Orthorhombic In3P2Sb from first principles

The starting structure is that of InP (P6_3mc), with 1/3 of the P replaced by Sb in one ordered arrangement.

Our DFT code relaxed the cell in HSE06, with our DFT code's soft PAW datasets, plane waves to 420 eV, Gaussian smearing of 0.02 eV. That geometry also served for the hybrid HISS+SOC (our DFT code). A copy was also relaxed with r2SCAN (our DFT code).

Computing times, on virtual CPUs of a shared Intel Xeon server
Method | k-points | One run
HSE06 (our DFT code) | 6×4×6 | 3.7 min on 8 CPUs
HSE06 (VASP) | 4×2×4 | not given
r2SCAN (our DFT code) | 6×4×6 | 2.7 min on 4 CPUs
HISS+SOC (our DFT code) | 4×2×4 | 8.3 min on 8 CPUs
G0W0@r2SCAN (VASP) | 4×3×4 | not given
One run is the wall time to compute the 12-atom cell from scratch, at fixed geometry with those k-points, plus any analysis of its bands, orbitals and charges, which differs between methods. Semilocal runs correct the energies, forces and stresses of HSE06 (VASP) and HISS+SOC (our DFT code) for a coarse k-mesh, and a single run's time leaves them out.

The formation energy's elemental references include orthorhombic P. HISS is a doubly range-separated hybrid on PBE, with exact exchange only at middle range.

The crystal is orthorhombic (Cmc21). Its primitive cell in extended XYZ format, in Å:
12
Lattice="4.3124 0 0 0 0 7.0717 2.1562 -11.2301 0" pbc="T T T"
P 2.156 -8.582 4.43
P 2.156 -6.145 0.859
P 4.312 -5.085 4.395
P 4.312 -2.648 0.894
In 4.312 -9.777 3.683
In 2.156 -8.525 6.988
In 2.156 -6.206 3.471
In 4.312 -5.024 7.007
In 4.312 -2.705 3.452
In 2.156 -1.454 0.147
Sb 4.312 -9.967 0.9
Sb 2.156 -1.263 4.436

Method | Band gap (eV) | Formation energy (eV/atom) | Volume per atom (Å³) | Harmonic-mean electron mass (m_e)
HSE06 | 0.61 | −0.257 | 28.54 | n/a
r2SCAN | 0.32 | −0.290 | 28.64 | 0.044
HISS+SOC | 0.84 | n/a | n/a | 0.072

In HSE06 the gap is direct; the valence edge is mainly Sb p and P p; the conduction edge is mainly In s and P s. Local-orbital LDA in the program CP2K disagrees on the band gap, giving 0.00 eV. vdW-DF3-opt2 typically makes a semiconductor's gap 1.2 eV too narrow. VdW-DF3-opt2 in the program Quantum ESPRESSO disagrees on the band gap, giving 0.00 eV.

At 0 K, PBEsol in our DFT code finds no imaginary vibration at the zone centre, though the machine-learned potential PET-OMAD-S finds almost no stiffness against one strain.